Computed properties of Li2Ga2SiS6 (Cc)

Li2Ga2SiS6 was built from Li2In2SiS6 (Cc) by replacing In by Ga.

Method
Structure relaxed by HSE06 in our DFT code. Relaxed separately: r2SCAN (our DFT code) and the machine-learned potential MACE-MPA-0+D3(BJ).

Computing times, on virtual CPUs of a shared AMD EPYC server
Method | k-points | One run
HSE06 (our DFT code) | 3×3×2 | 1.7 min on 2 CPUs
r2SCAN (our DFT code) | 4×4×2 | 89 s on 1 CPU
r2SCAN+D3(BJ)-ATM (our DFT code) | 4×4×2 | 58 s on 1 CPU
LMBJ (VASP) | 4×4×2 | not given
RS-DDH (our DFT code) | 2×2×1 | 48 s on 1 CPU
MACE-MPA-0+D3(BJ) | n/a | under 1 s on 1 CPU
One run is the wall time to compute the 22-atom cell from scratch, at fixed geometry with those k-points, plus any analysis of its bands, orbitals and charges, which differs between methods. One run of RS-DDH (our DFT code) leaves out the run for its permittivity. Semilocal runs correct the energies, forces and stresses of HSE06 (our DFT code) for a coarse k-mesh, and a single run's time leaves them out.

The formation energy's elemental references include the S8 molecule. The HSE06 k-mesh is coarse, which can put its gap about 0.05 eV off.

Structure
data_Li2Ga2SiS6
_symmetry_space_group_name_H-M 'Cc'
_symmetry_Int_Tables_number 9
_cell_length_a 11.677
_cell_length_b 7.122
_cell_length_c 11.613
_cell_angle_alpha 90
_cell_angle_beta 108.22
_cell_angle_gamma 90
loop_
_atom_site_label
_atom_site_fract_x
_atom_site_fract_y
_atom_site_fract_z
Li1 0.0032 0.0936 0.0003
Li2 0.2072 0.7171 0.1602
Si1 0.2758 0.2291 0.2499
S1 0.0079 0.2746 0.4772
S2 0.21 0.2394 0.0597
S3 0.2104 0.0111 0.8132
S4 0.2179 0.4753 0.3187
S5 0.4028 0.2005 0.6229
S6 0.4657 0.2383 0.3064
Ga1 0.0188 0.4243 0.3055
Ga2 0.3479 0.063 0.0031

Properties
Property | HSE06 | r2SCAN | MACE-MPA-0+D3(BJ)
Band gap (eV) | 3.66 | 3.02 | n/a
Formation energy (eV/atom) | −1.033 | −1.083 | −1.021
Volume per atom (Å³) | 20.85 | 20.76 | 19.99
Bulk modulus (GPa) | 33 | 35 | 39
Harmonic-mean electron mass (m_e) | n/a | 0.469 | n/a

In HSE06 the gap is direct. LMBJ in the program VASP disagrees on the harmonic-mean electron mass, giving 0.600 m_e.

Stability
At 0 K, PBEsol in our DFT code finds no imaginary vibration at the zone centre.